Relaxed structures: V2Co3

In V2Co3, a fraction x of the Co atoms was replaced by Pd. Every composition used one cell of 20 atoms with 12 of these sites, and the atoms and the lattice relaxed.

V2Co3 (P21/m), relaxed in PBEsol:
{"group": "P2_1/m", "cell": {"a": 4.292, "b": 4.045, "c": 6.72, "beta": 108.54}, "sites": [["Co", "2e", 0.1179, 0.25, 0.5994], ["Co", "2e", 0.3057, 0.25, 0], ["Co", "2e", 0.4815, 0.75, 0.5996], ["V", "2e", 0.106, 0.75, 0.7859], ["V", "2e", 0.3211, 0.75, 0.2148]]}

V2Co3 (P21/m), relaxed in HSE06:
{"group": "P2_1/m", "cell": {"a": 4.265, "b": 4.06, "c": 6.748, "beta": 108.35}, "sites": [["Co", "2e", 0.1084, 0.25, 0.6089], ["Co", "2e", 0.3047, 0.25, 0.9999], ["Co", "2e", 0.4995, 0.25, 0.3909], ["V", "2e", 0.1193, 0.75, 0.7797], ["V", "2e", 0.3403, 0.75, 0.2209]]}

V4Co3Pd3 (Pm), spin-polarized, relaxed in PBEsol:
{"group": "Pm", "cell": {"a": 4.565, "b": 4.194, "c": 6.91, "beta": 109.28}, "sites": [["Co", "1a", 0.2887, 0, 0], ["Co", "1b", 0.4856, 0.5, 0.6009], ["Co", "1b", 0.8847, 0.5, 0.3991], ["Pd", "1a", 0.14, 0, 0.6021], ["Pd", "1a", 0.5379, 0, 0.3979], ["Pd", "1b", 0.6585, 0.5, 0], ["V", "1a", 0.7211, 0, 0.7966], ["V", "1a", 0.9246, 0, 0.2034], ["V", "1b", 0.0732, 0.5, 0.7873], ["V", "1b", 0.2859, 0.5, 0.2127]]}

V2Pd3 (P21/m), relaxed in PBEsol:
{"group": "P2_1/m", "cell": {"a": 4.727, "b": 4.334, "c": 7.144, "beta": 109.31}, "sites": [["Pd", "2e", 0.1292, 0.25, 0.6041], ["Pd", "2e", 0.3219, 0.25, 0], ["Pd", "2e", 0.4749, 0.75, 0.6041], ["V", "2e", 0.0727, 0.75, 0.7986], ["V", "2e", 0.2743, 0.75, 0.2015]]}

V2Pd3 (P21/m), relaxed in HSE06:
{"group": "P2_1/m", "cell": {"a": 4.821, "b": 4.317, "c": 7.146, "beta": 109.7}, "sites": [["Pd", "2e", 0.1355, 0.25, 0.6016], ["Pd", "2e", 0.3253, 0.25, 0.9999], ["Pd", "2e", 0.466, 0.75, 0.6017], ["V", "2e", 0.0679, 0.75, 0.8072], ["V", "2e", 0.261, 0.75, 0.1927]]}
